Relaxed structures: Ta3MoSi2

One point defect at a time was put into Ta3MoSi2: Si-on-Mo antisite; Ta vacancy (next to 3 Mo, 4 Si and 8 Ta); H interstitial. The perfect cell has 36 atoms. Its lattice was held, and the atoms relaxed.

A neutral Si-on-Mo antisite in Ta3MoSi2 (Fmm2), 36-atom cell, relaxed in r2SCAN:
{"group": "Amm2", "cell": {"a": 8.603, "b": 15.126, "c": 8.649}, "sites": [["Mo", "2a", 0, 0, 0.4959], ["Mo", "4d", 0, 0.1683, 0.9926], ["Mo", "4e", 0.5, 0.1671, 0.4997], ["Si", "2b", 0.5, 0, 0.0191], ["Si", "8f", 0.2448, 0.0841, 0.9202], ["Si", "8f", 0.2502, 0.0831, 0.4202], ["Si", "8f", 0.2514, 0.2495, 0.4167], ["Ta", "2a", 0, 0, 0.8185], ["Ta", "2b", 0.5, 0, 0.3281], ["Ta", "4c", 0.1621, 0, 0.171], ["Ta", "4c", 0.3365, 0, 0.6717], ["Ta", "4d", 0, 0.1654, 0.3207], ["Ta", "4e", 0.5, 0.1617, 0.8287], ["Ta", "8f", 0.1628, 0.1676, 0.6683], ["Ta", "8f", 0.3368, 0.1651, 0.1671]]}

A neutral Si-on-Mo antisite in Ta3MoSi2 (Fmm2), 36-atom cell, relaxed in PBEsol:
{"group": "Amm2", "cell": {"a": 8.551, "b": 15.084, "c": 8.614}, "sites": [["Mo", "2a", 0, 0, 0.4961], ["Mo", "4d", 0, 0.1683, 0.9932], ["Mo", "4e", 0.5, 0.1669, 0.5003], ["Si", "2b", 0.5, 0, 0.0213], ["Si", "8f", 0.245, 0.0839, 0.9201], ["Si", "8f", 0.2498, 0.0832, 0.4199], ["Si", "8f", 0.2516, 0.2496, 0.4171], ["Ta", "2a", 0, 0, 0.8178], ["Ta", "2b", 0.5, 0, 0.328], ["Ta", "4c", 0.1612, 0, 0.1708], ["Ta", "4c", 0.3368, 0, 0.6706], ["Ta", "4d", 0, 0.1659, 0.3199], ["Ta", "4e", 0.5, 0.1617, 0.8278], ["Ta", "8f", 0.1624, 0.1676, 0.6685], ["Ta", "8f", 0.337, 0.1655, 0.1674]]}

A neutral Ta vacancy (next to 3 Mo, 4 Si and 8 Ta) in Ta3MoSi2 (Fmm2), 36-atom cell, relaxed in r2SCAN:
{"group": "Amm2", "cell": {"a": 8.603, "b": 15.126, "c": 8.649}, "sites": [["Mo", "2a", 0, 0, 0.4958], ["Mo", "2b", 0.5, 0, 0.0122], ["Mo", "4d", 0, 0.1655, 0.0013], ["Mo", "4e", 0.5, 0.1677, 0.4966], ["Si", "8f", 0.2484, 0.2498, 0.4186], ["Si", "8f", 0.2502, 0.0834, 0.921], ["Si", "8f", 0.2622, 0.0805, 0.4143], ["Ta", "2a", 0, 0, 0.8242], ["Ta", "4c", 0.1586, 0, 0.1673], ["Ta", "4c", 0.3353, 0, 0.6727], ["Ta", "4d", 0, 0.1644, 0.3304], ["Ta", "4e", 0.5, 0.1662, 0.8252], ["Ta", "8f", 0.1632, 0.1658, 0.6674], ["Ta", "8f", 0.3377, 0.1679, 0.168]]}

A neutral Ta vacancy (next to 3 Mo, 4 Si and 8 Ta) in Ta3MoSi2 (Fmm2), 36-atom cell, relaxed in PBEsol:
{"group": "Amm2", "cell": {"a": 8.551, "b": 15.084, "c": 8.614}, "sites": [["Mo", "2a", 0, 0, 0.4964], ["Mo", "2b", 0.5, 0, 0.0122], ["Mo", "4d", 0, 0.1656, 0.0017], ["Mo", "4e", 0.5, 0.1679, 0.4976], ["Si", "8f", 0.2484, 0.2498, 0.4186], ["Si", "8f", 0.2502, 0.0834, 0.9212], ["Si", "8f", 0.2629, 0.0803, 0.4143], ["Ta", "2a", 0, 0, 0.8232], ["Ta", "4c", 0.1583, 0, 0.1675], ["Ta", "4c", 0.3358, 0, 0.673], ["Ta", "4d", 0, 0.1641, 0.3298], ["Ta", "4e", 0.5, 0.1661, 0.8245], ["Ta", "8f", 0.1629, 0.1658, 0.6673], ["Ta", "8f", 0.338, 0.168, 0.1679]]}

A neutral H interstitial in Ta3MoSi2 (Fmm2), 36-atom cell, relaxed in r2SCAN:
37
Lattice="0 -8.6026 0 0 0 8.6493 -7.5632 0 -4.3246" pbc="T T T"
Ta -5.109 -4.301 -2.873
Si -6.34 -6.462 -2.096
Si -3.815 -6.452 -2.099
Si -3.815 -2.15 -2.099
Si -6.34 -2.14 -2.096
Mo -2.555 -4.301 -1.412
Mo -5.07 0 -1.425
Ta -2.556 -7.196 0.063
Ta -5.079 -5.708 0.063
Ta -0.026 -5.709 0.066
Ta -5.079 -2.895 0.063
Ta -0.026 -2.894 0.066
Ta -2.556 -1.406 0.063
Ta -2.549 -4.301 1.376
Ta -5.073 0 1.4
Ta -0.04 0 1.395
Si -6.34 -6.458 2.225
Si -3.814 -6.457 2.223
Si -1.29 -6.451 2.223
Si -1.29 -2.152 2.223
Si -6.34 -2.144 2.225
Si -3.814 -2.146 2.223
Mo -5.097 -4.301 2.861
Mo -0.037 -4.301 2.904
Mo -2.544 0 2.9
H -3.832 -4.301 4.298
Ta -5.081 -7.206 4.387
Ta -0.026 -7.2 4.389
Ta -2.539 -5.74 4.389
Ta -2.539 -2.863 4.389
Ta -5.081 -1.397 4.387
Ta -0.026 -1.403 4.389
Ta -0.036 -4.301 5.726
Ta -2.549 0 5.723
Si -1.292 -6.451 6.555
Si -1.292 -2.151 6.555
Mo -0.04 0 7.222

A neutral H interstitial in Ta3MoSi2 (Fmm2), 36-atom cell, relaxed in PBEsol:
37
Lattice="0 -8.551 0 0 0 8.6142 -7.5419 0 -4.3071" pbc="T T T"
Ta -5.096 -4.276 -2.867
Si -6.322 -6.424 -2.086
Si -3.804 -6.413 -2.09
Si -6.322 -2.127 -2.086
Si -3.804 -2.138 -2.09
Mo -2.547 -4.276 -1.402
Mo -5.055 0 -1.414
Ta -2.549 -7.158 0.063
Ta -5.064 -5.669 0.063
Ta -0.026 -5.669 0.066
Ta -5.064 -2.882 0.063
Ta -0.026 -2.882 0.066
Ta -2.549 -1.393 0.063
Ta -2.542 -4.276 1.367
Ta -5.058 0 1.387
Ta -0.038 0 1.381
Si -6.322 -6.42 2.217
Si -3.803 -6.418 2.215
Si -1.286 -6.413 2.214
Si -6.322 -2.131 2.217
Si -3.803 -2.133 2.215
Si -1.286 -2.138 2.214
Mo -5.084 -4.276 2.854
Mo -0.038 -4.276 2.899
Mo -2.538 0 2.893
H -3.828 -4.276 4.275
Ta -5.066 -7.166 4.37
Ta -0.026 -7.162 4.372
Ta -2.53 -5.703 4.371
Ta -2.53 -2.848 4.371
Ta -5.066 -1.385 4.37
Ta -0.026 -1.389 4.372
Ta -0.037 -4.276 5.695
Ta -2.542 0 5.693
Si -1.287 -6.413 6.53
Si -1.287 -2.138 6.53
Mo -0.04 0 7.2
